AgBrCl (P21/m)

The starting structure is a calculated one from the Open Quantum Materials Database.

Method
We optimised the atoms and lattice with plane-wave r2SCAN+D3(BJ) in our DFT code, keeping the symmetry. For comparison we relaxed it with the hybrid HSE06+D3(BJ) (our DFT code) and rVV10 (our DFT code).

Computing times, on virtual CPUs of a shared AMD EPYC server
Method | k-points | One run
r2SCAN+D3(BJ) (our DFT code) | 6×10×6 | 94 s on 1 CPU
r2SCAN+D3(BJ) (VASP) | 6×10×6 | not given
rVV10 (our DFT code) | 6×10×6 | 48 s on 1 CPU
r2SCAN+D4 (VASP) | 6×10×6 | not given
HSE06+D3(BJ) (our DFT code) | 5×8×5 | 46 s on 4 CPUs
One run is the wall time to compute the 6-atom cell from scratch, at fixed geometry with those k-points, plus any analysis of its bands, orbitals and charges, which differs between methods.

The formation energy's elemental references include the Br2 molecule. HSE06+D3(BJ) (our DFT code): In tests on layered crystals, this functional made a layer's own lattice about 1% too small, and put the layers about 3% too close. HSE06+D3(BJ) tends to make a metal's bands too wide and its moments too large, so a GGA is often nearer to measurement. The density of states is a broadened average over interpolated bands, and can be 20% or more from the value at the Fermi level itself. The k-mesh alone can make changes of about 3% in the density of states, so its trend here is hardly resolved.

Structure
{"space_group": "P21/m (No. 11)", "abc_angstrom": [6.717, 3.653, 6.952], "angles": [90, 115.49, 90], "sites": [["Cl", "2e", 0.992, 0.25, 0.2447], ["Br", "2e", 0.515, 0.25, 0.2469], ["Ag", "2e", 0.2423, 0.75, 0.2459]]}

Properties
Formation energy (eV/atom): r2SCAN+D3(BJ) gives −0.508, HSE06+D3(BJ) gives −0.339, rVV10 gives −0.520
Volume per atom (Å³): r2SCAN+D3(BJ) gives 25.66, HSE06+D3(BJ) gives 24.97, rVV10 gives 26.26
Bulk modulus (GPa): HSE06+D3(BJ) gives 24, rVV10 gives 26
Density of states at E_F (states/eV per atom): r2SCAN+D3(BJ) gives 0.72, HSE06+D3(BJ) gives 0.55, rVV10 gives 0.70
Shear modulus (GPa): HSE06+D3(BJ) gives 8, rVV10 gives 8

It has no band gap in r2SCAN+D3(BJ), and the states at the Fermi level are mainly Br p, Ag d and Cl p. It has none in HSE06+D3(BJ) either.

Stability
At 0 K, r2SCAN+D3(BJ) finds no imaginary vibration at the zone centre.